Trigonal TaVCrC2 from first principles

The starting structure is that of Ta2VC2 (R-3m), with half of the Ta replaced by Cr in one ordered arrangement.

Method
PBEsol: plane-wave DFT, gave the structure
HSE06: hybrid DFT, at the PBEsol geometry
PET-OMat-S: machine-learned potential, relaxed for itself
HISS: hybrid DFT, at the PBEsol geometry

Computing times, on virtual CPUs of a shared AMD EPYC server
Method | k-points | One run
PBEsol | 14×14×14 | 70 s on 1 CPU
r2SCAN | 14×14×14 | 62 s on 1 CPU
HISS | 13×13×13 | 45 s on 12 CPUs
HSE06 | 13×13×13 | 46 s on 12 CPUs
PET-OMat-S | n/a | under 1 s on 1 CPU
PBEsol+DMFT (w2dynamics) | 14×14×14 | not given
One run is the wall time to compute the 5-atom cell from scratch, at fixed geometry with those k-points, plus any analysis of its bands, orbitals and charges, which differs between methods. DMFT's k-points and times are for primitive cells, which can have fewer atoms, and one run covers its bands and all the iterations of its loop.

The properties listed below are for a state with no moment on Cr. The formation energy's elemental references include diamond-cubic C. HSE06 tends to make a metal's bands too wide and its moments too large, so a GGA is often nearer to measurement. HISS tends to make a metal's bands too wide and its moments too large, so a GGA is often nearer to measurement. HISS is a doubly range-separated hybrid on PBE, with exact exchange only at middle range. The density of states is a broadened average over interpolated bands, and can be 20% or more from the value at the Fermi level itself.

Structure
The crystal is trigonal (R3m). Its primitive cell in fractional coordinates:
a, b, c = 2.974, 2.974, 7.046 Å; α, β, γ = 90°, 102.18°, 60°
C 0.7919 0.604 0.1879
C 0.2233 0.3884 0.8349
V 0.0034 0.9983 0.0051
Cr 0.5471 0.2264 0.3207
Ta 0.4343 0.7829 0.6514

Properties
Property | Method and value
Formation energy (eV/atom) | PBEsol gives −0.405, PET-OMat-S gives −0.388
Volume per atom (Å³) | PBEsol gives 10.47, PET-OMat-S gives 10.80
Bulk modulus (GPa) | PBEsol gives 274, PET-OMat-S gives 245
Density of states at E_F (states/eV per atom) | PBEsol gives 0.70, HSE06 gives 0.55, HISS gives 0.53
Shear modulus (GPa) | PBEsol gives 135, PET-OMat-S gives 113
Debye temperature from elasticity (K) | PBEsol gives 565, PET-OMat-S gives 519

It has no band gap in PBEsol, and the states at the Fermi level are mainly Cr d and V d. It has none in HISS or HSE06 either. Dynamical mean-field theory (PBEsol+DMFT in w2dynamics; U = 4.5 eV and J = 0.7 eV on Cr d; U = 4.9 eV and J = 0.64 eV on V d) describes the paramagnet at 600 K. Such results depend on U and J. The paramagnet is a Fermi liquid. It has a mass enhancement of 1.2 and no large unscreened d moment.

Stability
At 0 K, PBEsol finds no imaginary vibration at the zone centre.